Al4GaAsSb4 (Cm)

Al4GaAsSb4 was built from Ga5AsSb4 (Cm; itself made from GaSb by substitution) by replacing 80% of the Ga by Al in an ordered pattern.

We optimised the atoms and lattice with plane-wave r2SCAN in VASP, keeping the symmetry. For comparison we relaxed it with PBEsol (VASP) and the machine-learned potential PET-OMAD-S.

Computing times, on virtual CPUs of a shared server
Method | k-points | One run
r2SCAN (VASP) | 6×6×6 | 3.2 min on 4 CPUs
PBEsol (VASP) | 6×6×6 | 4.5 min on 1 CPU
LAK (VASP) | 6×6×6 | 3.6 min on 6 CPUs
PET-OMAD-S | n/a | under 1 s on 1 CPU
One run is the wall time to compute the 10-atom cell from scratch, at fixed geometry with those k-points, plus any analysis of its bands, orbitals and charges, which differs between methods.

The crystal is monoclinic, Cm (No. 8), with a = 14.240 Å, b = 4.306 Å, c = 10.521 Å, β = 119.5°. Its sites are Al 2a (0.9975, 0, 0.9960), 2a (0.1967, 0, 0.8019), 2a (0.6120, 0, 0.4017), 2a (0.8029, 0, 0.2173); Ga 2a (0.3916, 0, 0.5844); As 2a (0.8011, 0, 0.4510); Sb 2a (0.3959, 0, 0.8401), 2a (0.5965, 0, 0.6452), 2a (0.0031, 0, 0.2531), 2a (0.2028, 0, 0.0594). Ga has 2 As at 2.55 and 2 Sb at 2.66 Å.

At 0 K, PET-OMAD-S finds no imaginary vibration in a supercell of 80 atoms. Its r2SCAN energy of mixing from Ga5AsSb4 and Al5AsSb4 in the Cm structure is +12 meV/atom.

Property | Method and value
Band gap (eV) | r2SCAN gives 1.00, PBEsol gives 0.67
Formation energy (eV/atom) | r2SCAN gives −0.292, PBEsol gives −0.147, PET-OMAD-S gives −0.156
Volume per atom (Å³) | r2SCAN gives 28.06, PBEsol gives 27.88, PET-OMAD-S gives 27.73
Bulk modulus (GPa) | PET-OMAD-S gives 53
Harmonic-mean electron mass (m_e) | r2SCAN gives 0.231, PBEsol gives 0.209
Harmonic-mean hole mass (m_e) | r2SCAN gives 0.19, PBEsol gives 0.15

In r2SCAN the gap is indirect; the valence edge is mainly Sb p.